ZrNb2WC4 (C2/m)

The starting structure is that of TaNbC2 (R-3m), with Ta replaced by equal parts of Zr and W in one ordered arrangement.

We optimised the atoms and lattice with plane-wave r2SCAN in our DFT code, keeping the symmetry. For comparison we relaxed it with the hybrid HSE06 (our DFT code), PBEsol (our DFT code) and the machine-learned potential SevenNet-l3i5.

Computing times, on virtual CPUs of a shared AMD EPYC server
Method | k-points | One run
r2SCAN (our DFT code) | 12×12×7 | 1.7 min on 1 CPU
PBEsol (our DFT code) | 12×12×7 | 62 s on 1 CPU
r2SCAN+D3(BJ)+SOC (our DFT code) | 12×12×7 | 2.7 min on 2 CPUs
HSE06 (our DFT code) | 10×10×6 | 76 s on 6 CPUs
HISS (our DFT code) | 10×10×6 | 87 s on 6 CPUs
SevenNet-l3i5 | n/a | under 1 s on 1 CPU
PBEsol+DMFT (w2dynamics) | 12×12×6 | not given
One run is the wall time to compute the 8-atom cell from scratch, at fixed geometry with those k-points, plus any analysis of its bands, orbitals and charges, which differs between methods. DMFT's k-points and times are for primitive cells, which can have fewer atoms, and one run covers its bands and all the iterations of its loop.

The formation energy's elemental references include diamond-cubic C. HSE06 tends to make a metal's bands too wide and its moments too large, so a GGA is often nearer to measurement. The density of states is a broadened average over interpolated bands, and can be 20% or more from the value at the Fermi level itself.

{"space_group": "C2/m (No. 12)", "abc_angstrom": [10.549, 3.178, 5.519], "angles": [90, 100.11, 90], "sites": [["C", "4i", 0.1275, 0, 0.3658], ["C", "4i", 0.3766, 0, 0.1151], ["Zr", "2d", 0, 0.5, 0.5], ["Nb", "4i", 0.7498, 0, 0.2469], ["W", "2a", 0, 0, 0]]}

At 0 K, SevenNet-l3i5 finds no imaginary vibration in a supercell of 64 atoms.

Method | Formation energy (eV/atom) | Volume per atom (Å³) | Bulk modulus (GPa) | Density of states at E_F (states/eV per atom)
r2SCAN | −0.579 | 11.38 | n/a | 0.38
HSE06 | −0.553 | 11.18 | n/a | 0.31
PBEsol | −0.533 | 11.14 | n/a | 0.38
SevenNet-l3i5 | −0.442 | 11.65 | 265 | n/a

It has no band gap in r2SCAN, and the states at the Fermi level are mainly Nb d and W d. It has none in HSE06 or HISS either. SOGGA11 in the program VASP disagrees on the formation energy, giving −0.764 eV/atom. Dynamical mean-field theory (PBEsol+DMFT in w2dynamics; U = 3 eV and J = 0.48 eV on Nb d) describes the paramagnet at 600 K. Such results depend on U and J. The paramagnet is a Fermi liquid. It has a mass enhancement of 1.0 and no large unscreened d moment.